MnCo3Fe2Ni2 (P-4m2)

This crystal was derived from MnCo3Pt2Ni2 (P-4m2; itself made from FePt2Ni by substitution) by replacing Pt by Fe. Under PBEsol, the cell relaxed in another spin state than its last run found. The relaxed state has a net moment of 7.1 μB per cell, against 11.0, and lies 0.349 eV per cell lower. The last PBEsol run on this cell left a force of 0.15 eV/Å and a stress of 2.6 GPa, so it isn't at rest in the electronic state that this run found.

The geometry is from PBEsol (VASP, 500 eV cutoff) under symmetry constraints. Single-point runs followed with the hybrid HSE06 (our DFT code).

Computing times, on virtual CPUs of a shared AMD EPYC server
Method | k-points | One run
PBEsol (VASP) | 10×10×5 | not given
MS-B86bl (VASP) | 10×10×5 | not given
r2SCAN (our DFT code) | 10×10×5 | 81 s on 1 CPU
HSE06 (our DFT code) | 8×8×4 | 64 s on 8 CPUs
HSE12s (our DFT code) | 8×8×4 | 84 s on 8 CPUs
PBEsol+DMFT (w2dynamics) | 14×14×8 | not given
One run is the wall time to compute the 8-atom cell from scratch, at fixed geometry with those k-points, plus any analysis of its bands, orbitals and charges, which differs between methods. DMFT's k-points and times are for primitive cells, which can have fewer atoms, and one run covers its bands and all the iterations of its loop.

The formation energy's elemental references include antiferromagnetic fcc Mn. The anisotropy is the energy with the spins across an axis, as a mean over such directions, less that with them along it. Here that axis is the crystal's main axis of symmetry. It is the spin-orbit part alone, with no dipolar or shape energy, for a perfectly ordered crystal at 0 K, from the magnetic force theorem on a finer k-mesh than the one listed (in the first method, 19×19×9). In tests on 17 metals, PBEsol gave the measured sign for 16, but came within a factor of two for only 10. HSE06 tends to make a metal's bands too wide and its moments too large, so a GGA is often nearer to measurement. Bulk MnCo3Fe2Ni2 was computed with parallel spins. At its relaxed geometry under PBEsol, one antiparallel start ends about 45 meV per magnetic atom lower, so the moment, gap and stability given are not the ground state's.

The crystal is tetragonal (P-4m2). Its primitive cell in JSON:
{"lattice_angstrom": [[3.4749, 0.0, 0.0], [0.0, 3.4749, 0.0], [0.0, 0.0, 7.0267]], "species": ["Mn", "Co", "Co", "Co", "Ni", "Ni", "Fe", "Fe"], "fractional": [[0.0, 0.0, 0.5], [0.0, 0.0, 0.0], [0.0, 0.5, 0.2481], [0.5, 0.0, 0.7519], [0.5, 0.5, 0.0], [0.5, 0.5, 0.5], [0.5, 0.0, 0.2465], [0.0, 0.5, 0.7535]]}

Property | Method and value
Formation energy (eV/atom) | PBEsol gives 0.029
Spin moment per atom (μB) | PBEsol gives 1.37, HSE06 gives 2.02
Volume per atom (Å³) | PBEsol gives 10.61
Magnetocrystalline anisotropy (positive for an easy axis), in meV/atom | PBEsol gives 0.015

It has no band gap in PBEsol, and the states at the Fermi level are mainly Co d, Mn d and Fe d. It has none in HSE06 or HSE12s either. Dynamical mean-field theory (PBEsol+DMFT in w2dynamics; U = 7.3 eV and J = 0.88 eV on Co d; U = 6.6 eV and J = 0.82 eV on Fe d; U = 6 eV and J = 0.76 eV on Mn d; U = 8.5 eV and J = 0.93 eV on Ni d) describes the paramagnet at 600 K. Such results depend on U and J. The paramagnet is a bad metal, in which d electrons of Mn and Fe scatter too strongly to form quasiparticles, so it has no mass enhancement. It has unscreened d moments of up to 2.4 μB.

At 0 K, PBEsol in our DFT code finds no imaginary vibration at the zone centre. In PBEsol it is unstable against its elements.